SeP2O6F2 (P-3)

SeP2O6F2 was built from TeP2O6F2 (P-3) by replacing Te by Se.

Structure relaxed by HSE06+D3 in the program VASP. Relaxed separately: r2SCAN+D3(BJ) (our DFT code), the machine-learned potential SevenNet-l3i5+D3(BJ) and SCAN+rVV10 (VASP).

Computing times, on virtual CPUs of a shared Intel Xeon server
Method | k-points | One run
HSE06+D3 (VASP) | 3×3×2 | not given
r2SCAN+D3(BJ) (our DFT code) | 5×5×4 | 45 s on 1 CPU
r2SCAN+D3(BJ) (GPAW) | 5×5×4 | not given
SCAN+rVV10 (VASP) | 5×5×4 | not given
DD-r2SCANH (VASP) | 3×3×2 | not given
HSE06+BSE (VASP) | 7×7×4 | not given
SevenNet-l3i5+D3(BJ) | n/a | 1 s on 1 CPU
One run is the wall time to compute the 11-atom cell from scratch, at fixed geometry with those k-points, plus any analysis of its bands, orbitals and charges, which differs between methods. One run of DD-r2SCANH (VASP) leaves out the run for its permittivity. Semilocal runs correct the energies, forces and stresses of HSE06+D3 (VASP) for a coarse k-mesh, and a single run's time leaves them out. The time of a method with +BSE in its name includes its semilocal bands and screening, but not the run whose gap it borrows.

The formation energy's elemental references include orthorhombic P. HSE06+D3 (VASP): In tests on layered crystals, this functional mostly had a layer's own lattice within 1%, but put the layers 2 to 3% too far apart. SCAN+rVV10 is the meta-GGA SCAN with nonlocal correlation for dispersion forces. SCAN+rVV10 typically makes a semiconductor's gap 0.8 eV too narrow. The HSE06+D3 k-mesh is coarse, which can put its gap about 0.1 eV off.

{"space_group": "P-3 (No. 147)", "abc_angstrom": [4.943, 4.943, 6.835], "angles": [90, 90, 120], "sites": [["O", "6g", 0.0606, 0.3527, 0.1719], ["F", "2d", 0.3333, 0.6667, 0.4552], ["P", "2d", 0.3333, 0.6667, 0.2303], ["Se", "1a", 0, 0, 0]]}

P has 1 F at 1.54 and 3 O at 1.51 Å; Se has 6 O at 2.00 Å.

At 0 K, HSE06+D3 finds it unstable, with imaginary vibration at the zone centre (down to 83i cm⁻¹), though rVV10 in our DFT code finds no imaginary vibration at the zone centre.

Property | HSE06+D3 | r2SCAN+D3(BJ) | SevenNet-l3i5+D3(BJ) | SCAN+rVV10
Band gap (eV) | 5.13 | 4.12 | n/a | 4.10
Formation energy (eV/atom) | n/a | −1.888 | −1.757 | −1.998
Volume per atom (Å³) | 13.15 | 12.85 | 13.42 | 12.72
Bulk modulus (GPa) | n/a | n/a | 31 | n/a
Harmonic-mean hole mass (m_e) | n/a | 3.82 | n/a | 3.77
Shear modulus (GPa) | n/a | n/a | 23 | n/a

In HSE06+D3 the gap is indirect; the valence edge is mainly O p. The hybrid DD-r2SCANH in the program VASP disagrees on the band gap, giving 6.70 eV. Excitons were added by the Bethe-Salpeter equation (HSE06+BSE, in VASP), on PBEsol bands moved rigidly to the gap of HSE06+D3. In tests, such excitons' binding energies lay up to 35% above those of published calculations. The ions are held still. In a polar crystal their screening weakens the real binding, at times severalfold if it is well under 1 eV. The equation's k-mesh and limited bands can put its refractive index 5% off, or 10% near the absorption edge. HSE06's gap is often 1 to 3 eV too narrow in a wide-gap crystal, and about 1 eV in a thin film, which puts the excitons too low by as much, and an index up to 15% too high. In HSE06+BSE, the lowest direct exciton's binding energy is 1.10 eV, the lowest bright exciton's energy is 4.18 eV and the mean refractive index at 589 nm is 1.93. The binding energy counts from the smallest direct gap, and that exciton is bright.